Relaxed structures: CaPdCuGa

In CaPdCuGa, every Cu atom was replaced by Zn, Ag or Au. Each began in the structure of CaPdCuGa, and the atoms and the lattice relaxed within its symmetry.

CaPdCuGa (R3m), relaxed in r2SCAN+SOC:
{"group": "R3m", "cell": {"a": 4.306, "c": 14.785}, "sites": [["Ca", "3a", 0, 0, 0.9995], ["Cu", "3a", 0, 0, 0.8068], ["Ga", "3a", 0, 0, 0.5041], ["Pd", "3a", 0, 0, 0.1955]]}

CaPdZnGa (R3m), relaxed in PBEsol:
{"group": "R3m", "cell": {"a": 4.338, "c": 14.885}, "sites": [["Ca", "3a", 0, 0, 0.9949], ["Ga", "3a", 0, 0, 0.5259], ["Pd", "3a", 0, 0, 0.1886], ["Zn", "3a", 0, 0, 0.7964]]}

CaPdZnGa (R3m), relaxed in r2SCAN+SOC:
{"group": "R3m", "cell": {"a": 4.358, "c": 15.118}, "sites": [["Ca", "3a", 0, 0, 0.9951], ["Ga", "3a", 0, 0, 0.5252], ["Pd", "3a", 0, 0, 0.1872], ["Zn", "3a", 0, 0, 0.7983]]}

CaPdAgGa (R3m), relaxed in PBEsol (doubtful: two programs disagree under PBEsol):
{"group": "R3m", "cell": {"a": 4.411, "c": 14.482}, "sites": [["Ag", "3a", 0, 0, 0.7897], ["Ca", "3a", 0, 0, 0.9967], ["Ga", "3a", 0, 0, 0.5189], ["Pd", "3a", 0, 0, 0.2006]]}

CaPdAgGa (R3m), relaxed in r2SCAN+SOC:
{"group": "R3m", "cell": {"a": 4.436, "c": 14.742}, "sites": [["Ag", "3a", 0, 0, 0.7906], ["Ca", "3a", 0, 0, 0.9961], ["Ga", "3a", 0, 0, 0.5203], ["Pd", "3a", 0, 0, 0.1988]]}

CaPdAuGa (R3m), relaxed in PBEsol:
{"group": "R3m", "cell": {"a": 4.404, "c": 14.468}, "sites": [["Au", "3a", 0, 0, 0.2093], ["Ca", "3a", 0, 0, 0.0008], ["Ga", "3a", 0, 0, 0.4869], ["Pd", "3a", 0, 0, 0.7971]]}

CaPdAuGa (R3m), relaxed in r2SCAN+SOC:
{"group": "R3m", "cell": {"a": 4.418, "c": 14.739}, "sites": [["Au", "3a", 0, 0, 0.7927], ["Ca", "3a", 0, 0, 0.9998], ["Ga", "3a", 0, 0, 0.5115], ["Pd", "3a", 0, 0, 0.2018]]}

CaPdAgGa (R3m), held on the lattice of CaPdCuGa, relaxed in r2SCAN:
{"group": "R3m", "cell": {"a": 4.307, "c": 14.779}, "sites": [["Ag", "3a", 0, 0, 0.7862], ["Ca", "3a", 0, 0, 0.9957], ["Ga", "3a", 0, 0, 0.5219], ["Pd", "3a", 0, 0, 0.202]]}

CaPdAgGa (R3m), held on the lattice of CaPdCuGa, relaxed in PBEsol:
{"group": "R3m", "cell": {"a": 4.283, "c": 14.591}, "sites": [["Ag", "3a", 0, 0, 0.786], ["Ca", "3a", 0, 0, 0.9962], ["Ga", "3a", 0, 0, 0.5202], ["Pd", "3a", 0, 0, 0.2035]]}

CaPdAgGa (R3m), held on the lattice of CaPdCuGa, relaxed in r2SCAN+SOC:
{"group": "R3m", "cell": {"a": 4.306, "c": 14.785}, "sites": [["Ag", "3a", 0, 0, 0.2136], ["Ca", "3a", 0, 0, 0.0042], ["Ga", "3a", 0, 0, 0.4782], ["Pd", "3a", 0, 0, 0.7981]]}
